Orthorhombic Al6As4SbP from first principles

Al6As4SbP was derived from Al3As2Sb (I-4m2; itself made from AlAs by substitution) by replacing 50% of the Sb by P in an ordered pattern.

VASP relaxed the cell in r2SCAN, with PBE PAW potentials (Al, P, As, Sb), a 450 eV cutoff, Gaussian smearing of 0.02 eV. That geometry also served for the hybrid HSE06@PBE (GPAW). A copy was also relaxed with PBEsol (VASP).

Computing times, on virtual CPUs of a shared Intel Xeon server
Method | k-points | One run
r2SCAN (VASP) | 4×4×4 | not given
r2SCAN (GPAW) | 4×4×4 | 15 min on 6 CPUs
PBEsol (VASP) | 4×4×4 | not given
HSE06@PBE (GPAW) | 3×3×3 | 3.7 min on 2 CPUs
One run is the wall time to compute the 12-atom cell from scratch, at fixed geometry with those k-points, plus any analysis of its bands, orbitals and charges, which differs between methods.

The formation energy's elemental references include orthorhombic P.

Property | Method and value
Band gap (eV) | r2SCAN gives 1.52, HSE06@PBE gives 1.81, PBEsol gives 1.08
Formation energy (eV/atom) | r2SCAN gives −0.565, PBEsol gives −0.384
Volume per atom (Å³) | r2SCAN gives 23.44, PBEsol gives 23.44
Bulk modulus (GPa) | PBEsol gives 71

In r2SCAN the gap is nearly direct in this ordered cell; the valence edge is mainly As p and Sb p.

At 0 K, r2SCAN finds no imaginary vibration at the zone centre. Its r2SCAN energy of mixing from Al3As2Sb and Al3As2P in the I-4m2 structure is +5 meV/atom.

data_Al6As4SbP
_symmetry_space_group_name_H-M 'C222'
_symmetry_Int_Tables_number 21
_cell_length_a 5.729
_cell_length_b 17.145
_cell_length_c 5.728
_cell_angle_alpha 90
_cell_angle_beta 90
_cell_angle_gamma 90
loop_
_atom_site_label
_atom_site_fract_x
_atom_site_fract_y
_atom_site_fract_z
Al1 0.2348 0.0857 0.2678
Al2 0.25 0.75 0.2417
As1 0 0.3306 0.5
As2 0 0.1664 0
P1 0 0 0.5
Sb1 0 0.5 0